Na2Pd3 (Immm)

Na2Pd3 was derived from Sr2Pd3 (Immm) by replacing Sr by Na.

How was it computed?
The DFT code relaxed the cell in PBEsol, with the DFT code's soft PAW datasets, plane waves to 420 eV, Gaussian smearing of 0.1 eV. A copy was also relaxed with the hybrid HSE06, the machine-learned potential MACE-MPA-0 and r2SCAN.

Computing times, on virtual CPUs of a shared AMD EPYC server
Method | k-points | One run
PBEsol | 10×10×10 | 43 s on 1 CPU
r2SCAN | 10×10×10 | 47 s on 1 CPU
HSE06 | 8×8×8 | 50 s on 6 CPUs
HISS | 8×8×8 | 55 s on 6 CPUs
MACE-MPA-0 | n/a | under 1 s on 1 CPU
One run is the wall time to compute the 5-atom cell from scratch, at fixed geometry with those k-points, plus any analysis of its bands, orbitals and charges, which differs between methods.

PBEsol: This metal's phonons change too much with the k-mesh or smearing to give. HSE06 tends to make a metal's bands too wide and its moments too large, so a GGA is often nearer to measurement. The density of states is a broadened average over interpolated bands, and can be 20% or more from the value at the Fermi level itself.

Where are the atoms?
The crystal is orthorhombic, Immm (No. 71), with a = 4.429 Å, b = 5.120 Å, c = 8.852 Å. Its sites are Na 4i (0, 0, 0.299); Pd 2b (1/2, 0, 0), 4g (0, 0.256, 0).

What does the calculation predict?
Property | PBEsol | HSE06 | MACE-MPA-0 | r2SCAN
Formation energy (eV/atom) | 0.082 | −0.099 | −0.025 | −0.021
Volume per atom (Å³) | 20.07 | 20.61 | 21.34 | 20.25
Bulk modulus (GPa) | n/a | n/a | 44 | 55
Density of states at E_F (states/eV per atom) | 0.53 | 0.35 | n/a | 0.44
Shear modulus (GPa) | n/a | n/a | 13 | 15
Debye temperature from elasticity (K) | n/a | n/a | 182 | 195

It has no band gap in PBEsol, and the states at the Fermi level are mainly Pd d. It has none in HSE06 or HISS either.

What is known of its stability?
At 0 K, PBEsol finds a vibration that is very soft or unstable. In PBEsol it is unstable against its elements.